Computed properties of Ca2Zn2S3Se (Pm)

Ca2Zn2S3Se was modelled from Mg2Zn2S3Se (Pm; itself made from ZnS by substitution) by replacing Mg by Ca.

We optimised the atoms and lattice with plane-wave r2SCAN in our DFT code, keeping the symmetry. We then ran the hybrid HSE06 (our DFT code) and the hybrid HISS+SOC (our DFT code) on the result. For comparison we relaxed it with PBEsol (our DFT code).

Computing times, on virtual CPUs of a shared AMD EPYC server
Method | k-points | One run
r2SCAN (our DFT code) | 4×7×4 | 79 s on 1 CPU
PBEsol (our DFT code) | 4×7×4 | 53 s on 1 CPU
r2SCAN+D4 (our DFT code) | 4×7×4 | 43 s on 1 CPU
HSE06 (our DFT code) | 2×4×2 | 62 s on 1 CPU
HISS+SOC (our DFT code) | 2×4×2 | 4.2 min on 2 CPUs
One run is the wall time to compute the 8-atom cell from scratch, at fixed geometry with those k-points, plus any analysis of its bands, orbitals and charges, which differs between methods.

The cell's proportions changed by 24% as it relaxed. The formation energy's elemental references include the S8 molecule. HISS is a doubly range-separated hybrid on PBE, with exact exchange only at middle range.

The crystal is monoclinic (Pm). Its primitive cell in POSCAR format:
Ca2Zn2S3Se
1.0
0 -0.0598 5.9281
-4.2561 0 0
0 -7.78 0.0451
Ca S Zn Se
2 3 2 1
Direct
0.0587 0.5 0.148
0.555 0 0.3588
0.6137 0 0.7102
0.5694 0.5 0.1398
0.0653 0 0.3602
0.9984 0 0.6579
0.5225 0.5 0.8382
0.117 0.5 0.7869

Property | Method and value
Band gap (eV) | r2SCAN gives 2.00, HSE06 gives 2.62, PBEsol gives 1.49, HISS+SOC gives 2.98
Formation energy (eV/atom) | r2SCAN gives −1.524, PBEsol gives −1.314
Volume per atom (Å³) | r2SCAN gives 24.53, PBEsol gives 23.87
Mean static permittivity | r2SCAN gives 10.0, PBEsol gives 10.5
Bulk modulus (GPa) | PBEsol gives 53
Harmonic-mean electron mass (m_e) | r2SCAN gives 0.382, PBEsol gives 0.371
Harmonic-mean hole mass (m_e) | r2SCAN gives 0.61, PBEsol gives 0.54

In r2SCAN the gap is direct; the valence edge is mainly S p and Se p. MS0 in the program VASP has no result, as its relaxation didn't settle in 14 steps.

At 0 K, r2SCAN finds no imaginary vibration at the zone centre.